Computed properties of RhCu (Pmma)

This crystal was modelled from RhCu (P-6m2; itself made from Rh by substitution) by rearranging the Cu and Rh atoms into a pattern of space group Pmma.

We optimised the atoms and lattice with plane-wave PBE in VASP, keeping the symmetry. We then ran revTPSS (VASP) and PBE+D2 (Quantum ESPRESSO) on the result. For comparison we relaxed it with the machine-learned potential MACE-MPA-0.

Computing times, on virtual CPUs of a shared server
Method | k-points | One run
PBE (VASP) | 8×14×8 | not given
PBE+D2 (Quantum ESPRESSO) | 8×14×8 | 2 min on 6 CPUs
revTPSS (VASP) | 8×14×8 | not given
MACE-MPA-0 | n/a | under 1 s on 1 CPU
One run is the wall time to compute the 4-atom cell from scratch, at fixed geometry with those k-points, plus any analysis of its bands, orbitals and charges, which differs between methods.

The density of states is a broadened average over interpolated bands, and can be 20% or more from the value at the Fermi level itself. The spins were started parallel, and another order may lie lower. The k-mesh alone can make changes of about 3% in the density of states, so its trend here is hardly resolved.

Formation energy (eV/atom): PBE gives 0.116, MACE-MPA-0 gives 0.102
Spin moment per atom (μB): PBE gives 0.37, revTPSS gives 0.42, PBE+D2 gives 0.28
Volume per atom (Å³): PBE gives 13.29, MACE-MPA-0 gives 13.21
Bulk modulus (GPa): PBE gives 180, MACE-MPA-0 gives 163
Density of states at E_F (states/eV per atom): PBE gives 1.25, revTPSS gives 1.11, PBE+D2 gives 1.44
Shear modulus (GPa): PBE gives 59, MACE-MPA-0 gives 62
Debye temperature from elasticity (K): PBE gives 335, MACE-MPA-0 gives 343

It has no band gap in PBE, and the states at the Fermi level are mainly Rh d and Cu d.

At 0 K, PBE finds no imaginary vibration at the zone centre. In PBE it is unstable against its elements.

{"space_group": "Pmma (No. 51)", "abc_angstrom": [4.341, 2.687, 4.556], "angles": [90, 90, 90], "sites": [["Cu", "2e", 0.25, 0, 0.6565], ["Rh", "2f", 0.25, 0.5, 0.1598]]}